Relaxed structures: BaRhPt2Ga4

In BaRhPt2Ga4, one Rh atom in 4 was replaced by Cu or Pd. All runs used one cell of 32 atoms, in which the atoms and the lattice relaxed.

BaRhPt2Ga4 (R-3m), relaxed in PBEsol (our DFT code):
{"group": "R-3m", "cell": {"a": 4.251, "c": 28.719}, "sites": [["Ba", "3a", 0, 0, 0], ["Ga", "6c", 0, 0, 0.1345], ["Ga", "6c", 0, 0, 0.4093], ["Pt", "6c", 0, 0, 0.2275], ["Rh", "3b", 0, 0, 0.5]]}

BaRhPt2Ga4 (R-3m), relaxed in BEEF-vdW (VASP):
{"group": "R-3m", "cell": {"a": 4.34, "c": 29.321}, "sites": [["Ba", "3a", 0, 0, 0], ["Ga", "6c", 0, 0, 0.1348], ["Ga", "6c", 0, 0, 0.4091], ["Pt", "6c", 0, 0, 0.2278], ["Rh", "3b", 0, 0, 0.5]]}

BaRhPt2Ga4 (R-3m), relaxed in r2SCAN+SOC (our DFT code):
{"group": "R-3m", "cell": {"a": 4.264, "c": 29.176}, "sites": [["Ba", "3a", 0, 0, 0], ["Ga", "6c", 0, 0, 0.1349], ["Ga", "6c", 0, 0, 0.4105], ["Pt", "6c", 0, 0, 0.2265], ["Rh", "3b", 0, 0, 0.5]]}

BaRhPt2Ga4 (R-3m), relaxed in HSE06 (our DFT code):
{"group": "R-3m", "cell": {"a": 4.27, "c": 29.256}, "sites": [["Ba", "3a", 0, 0, 0], ["Ga", "6c", 0, 0, 0.135], ["Ga", "6c", 0, 0, 0.4107], ["Pt", "6c", 0, 0, 0.2259], ["Rh", "3b", 0, 0, 0.5]]}

Cu substituting for Rh in BaRhPt2Ga4 (R-3m), 1 in 4, relaxed in r2SCAN (our DFT code):
{"group": "R-3m", "cell": {"a": 8.558, "c": 29.201}, "sites": [["Ba", "3b", 0, 0, 0.5], ["Ba", "9d", 0, 0.5, 0.5], ["Cu", "3a", 0, 0, 0], ["Ga", "6c", 0, 0, 0.0896], ["Ga", "6c", 0, 0, 0.3639], ["Ga", "18h", 0.0011, 0.5006, 0.0895], ["Ga", "18h", 0.0026, 0.5013, 0.3662], ["Pt", "6c", 0, 0, 0.2731], ["Pt", "18h", 0.0021, 0.501, 0.7242], ["Rh", "9e", 0, 0.5, 0]]}

Cu substituting for Rh in BaRhPt2Ga4 (R-3m), 1 in 4, relaxed in PBEsol (our DFT code):
{"group": "R-3m", "cell": {"a": 8.524, "c": 28.71}, "sites": [["Ba", "3a", 0, 0, 0], ["Ba", "9e", 0, 0.5, 0], ["Cu", "3b", 0, 0, 0.5], ["Ga", "6c", 0, 0, 0.1353], ["Ga", "6c", 0, 0, 0.4094], ["Ga", "18h", 0.0009, 0.5004, 0.5908], ["Ga", "18h", 0.0018, 0.5009, 0.8664], ["Pt", "6c", 0, 0, 0.2276], ["Pt", "18h", 0.0015, 0.5007, 0.2256], ["Rh", "9d", 0, 0.5, 0.5]]}

Cu substituting for Rh in BaRhPt2Ga4 (R-3m), 1 in 4, relaxed in BEEF-vdW (VASP):
{"group": "R-3m", "cell": {"a": 8.709, "c": 29.295}, "sites": [["Ba", "3a", 0, 0, 0], ["Ba", "9e", 0, 0.5, 0], ["Cu", "3b", 0, 0, 0.5], ["Ga", "6c", 0, 0, 0.136], ["Ga", "6c", 0, 0, 0.4087], ["Ga", "18h", 0.0016, 0.5008, 0.5909], ["Ga", "18h", 0.0034, 0.5017, 0.8664], ["Pt", "6c", 0, 0, 0.2285], ["Pt", "18h", 0.0027, 0.5013, 0.2254], ["Rh", "9d", 0, 0.5, 0.5]]}

Cu substituting for Rh in BaRhPt2Ga4 (R-3m), 1 in 4, relaxed in r2SCAN+SOC (our DFT code):
{"group": "R-3m", "cell": {"a": 8.552, "c": 29.171}, "sites": [["Ba", "3b", 0, 0, 0.5], ["Ba", "9d", 0, 0.5, 0.5], ["Cu", "3a", 0, 0, 0], ["Ga", "6c", 0, 0, 0.0894], ["Ga", "6c", 0, 0, 0.3641], ["Ga", "18h", 0.0009, 0.5005, 0.0895], ["Ga", "18h", 0.0021, 0.5011, 0.3663], ["Pt", "6c", 0, 0, 0.2733], ["Pt", "18h", 0.0018, 0.5009, 0.7243], ["Rh", "9e", 0, 0.5, 0]]}

Cu substituting for Rh in BaRhPt2Ga4 (R-3m), 1 in 4, relaxed in HSE06 (our DFT code):
{"group": "R-3m", "cell": {"a": 8.57, "c": 29.297}, "sites": [["Ba", "3a", 0, 0, 0], ["Ba", "9e", 0, 0.5, 0], ["Cu", "3b", 0, 0, 0.5], ["Ga", "6c", 0, 0, 0.1365], ["Ga", "6c", 0, 0, 0.4103], ["Ga", "18h", 0.0009, 0.5005, 0.5892], ["Ga", "18h", 0.003, 0.5015, 0.8665], ["Pt", "6c", 0, 0, 0.2263], ["Pt", "18h", 0.0012, 0.5006, 0.2235], ["Rh", "9d", 0, 0.5, 0.5]]}

Pd substituting for Rh in BaRhPt2Ga4 (R-3m), 1 in 4, relaxed in r2SCAN (our DFT code):
{"group": "R-3m", "cell": {"a": 8.556, "c": 29.241}, "sites": [["Ba", "3a", 0, 0, 0], ["Ba", "9e", 0, 0.5, 0], ["Ga", "6c", 0, 0, 0.1359], ["Ga", "6c", 0, 0, 0.4096], ["Ga", "18h", 0.0006, 0.5003, 0.5895], ["Ga", "18h", 0.0029, 0.5014, 0.866], ["Pd", "3b", 0, 0, 0.5], ["Pt", "6c", 0, 0, 0.2268], ["Pt", "18h", 0.0006, 0.5003, 0.7744], ["Rh", "9d", 0, 0.5, 0.5]]}

Pd substituting for Rh in BaRhPt2Ga4 (R-3m), 1 in 4, relaxed in PBEsol (our DFT code):
{"group": "R-3m", "cell": {"a": 8.524, "c": 28.749}, "sites": [["Ba", "3b", 0, 0, 0.5], ["Ba", "9d", 0, 0.5, 0.5], ["Ga", "6c", 0, 0, 0.0916], ["Ga", "6c", 0, 0, 0.3647], ["Ga", "18h", 0.0005, 0.5003, 0.0908], ["Ga", "18h", 0.0026, 0.5013, 0.3664], ["Pd", "3a", 0, 0, 0], ["Pt", "6c", 0, 0, 0.2723], ["Pt", "18h", 0.0006, 0.5003, 0.2734], ["Rh", "9e", 0, 0.5, 0]]}

Pd substituting for Rh in BaRhPt2Ga4 (R-3m), 1 in 4, relaxed in BEEF-vdW (VASP):
{"group": "R-3m", "cell": {"a": 8.704, "c": 29.356}, "sites": [["Ba", "3b", 0, 0, 0.5], ["Ba", "9d", 0, 0.5, 0.5], ["Ga", "6c", 0, 0, 0.092], ["Ga", "6c", 0, 0, 0.3642], ["Ga", "18h", 0.0009, 0.5004, 0.091], ["Ga", "18h", 0.0032, 0.5016, 0.3661], ["Pd", "3a", 0, 0, 0], ["Pt", "6c", 0, 0, 0.2717], ["Pt", "18h", 0.0004, 0.5002, 0.2732], ["Rh", "9e", 0, 0.5, 0]]}

Pd substituting for Rh in BaRhPt2Ga4 (R-3m), 1 in 4, relaxed in r2SCAN+SOC (our DFT code):
{"group": "R-3m", "cell": {"a": 8.552, "c": 29.207}, "sites": [["Ba", "3a", 0, 0, 0], ["Ba", "9e", 0, 0.5, 0], ["Ga", "6c", 0, 0, 0.1357], ["Ga", "6c", 0, 0, 0.4096], ["Ga", "18h", 0.0004, 0.5002, 0.5895], ["Ga", "18h", 0.0027, 0.5014, 0.8661], ["Pd", "3b", 0, 0, 0.5], ["Pt", "6c", 0, 0, 0.2267], ["Pt", "18h", 0.0007, 0.5004, 0.7744], ["Rh", "9d", 0, 0.5, 0.5]]}

Pd substituting for Rh in BaRhPt2Ga4 (R-3m), 1 in 4, relaxed in HSE06 (our DFT code):
{"group": "R-3m", "cell": {"a": 8.566, "c": 29.311}, "sites": [["Ba", "3b", 0, 0, 0.5], ["Ba", "9d", 0, 0.5, 0.5], ["Ga", "6c", 0, 0, 0.0903], ["Ga", "6c", 0, 0, 0.3639], ["Ga", "18h", 0.0001, 0.5001, 0.0893], ["Ga", "18h", 0.0026, 0.5013, 0.366], ["Pd", "3a", 0, 0, 0], ["Pt", "6c", 0, 0, 0.274], ["Pt", "18h", 0.0014, 0.5007, 0.275], ["Rh", "9e", 0, 0.5, 0]]}
